Orthorhombic Ti3Ru from first principles

The starting structure is a calculated one from the Alexandria database (agm001281660).

Structure relaxed by r2SCAN in our DFT code. Also run on that structure: RPA@r2SCAN (VASP). Relaxed separately: the hybrid HSE06 (our DFT code) and PBEsol (our DFT code).

Computing times, on virtual CPUs of a shared AMD EPYC server
Method | k-points | One run
r2SCAN (our DFT code) | 12×12×12 | 58 s on 1 CPU
PBEsol (our DFT code) | 12×12×12 | 50 s on 1 CPU
r2SCAN+rVV10 (our DFT code) | 12×12×12 | 48 s on 1 CPU
HSEsol (our DFT code) | 10×10×10 | 60 s on 6 CPUs
HSE06 (our DFT code) | 10×10×10 | 56 s on 6 CPUs
RPA@r2SCAN (VASP) | n/a | not given
One run is the wall time to compute the 4-atom cell from scratch, at fixed geometry with those k-points, plus any analysis of its bands, orbitals and charges, which differs between methods. The RPA's time for a cell covers about twenty starts of its program, on the primitive cell and several k-meshes, which count as one run.

The RPA's numerical error is about 5 meV per atom in a crystal with a clear gap and 15 in one without, or at times three times that, so it doesn't resolve smaller differences. The Fermi velocity is from interpolated bands, which at times puts it 10 to 20% too low. HSE06 tends to make a metal's bands too wide and its moments too large, so a GGA is often nearer to measurement. The density of states is a broadened average over interpolated bands, and can be 20% or more from the value at the Fermi level itself.

The crystal is orthorhombic (Immm). Its primitive cell in extended XYZ format, in Å:
4
Lattice="-3.0989 0 0 0 4.4827 0 1.5494 -2.2414 -4.5123" pbc="T T T"
Ti 0 0 0
Ti 0 2.241 -2.057
Ti -1.549 0 -2.455
Ru -1.549 2.241 0

At 0 K, r2SCAN finds no imaginary vibration at the zone centre.

Formation energy (eV/atom): r2SCAN gives −0.443, HSE06 gives −0.495, PBEsol gives −0.405, RPA@r2SCAN gives −0.367
Volume per atom (Å³): r2SCAN gives 15.67, HSE06 gives 15.60, PBEsol gives 15.22
Bulk modulus (GPa): PBEsol gives 158
Density of states at E_F (states/eV per atom): r2SCAN gives 1.01, HSE06 gives 0.74, PBEsol gives 1.10
Shear modulus (GPa): PBEsol gives 78
Debye temperature from elasticity (K): PBEsol gives 458
Highest phonon at Γ (cm⁻¹): r2SCAN gives 283, HSE06 gives 288, PBEsol gives 290
Mean Fermi velocity (10⁵ m/s): r2SCAN gives 2.7, HSE06 gives 3.2, PBEsol gives 2.7

It has no band gap in r2SCAN, and the states at the Fermi level are mainly Ti d. It has none in HSEsol or HSE06 either.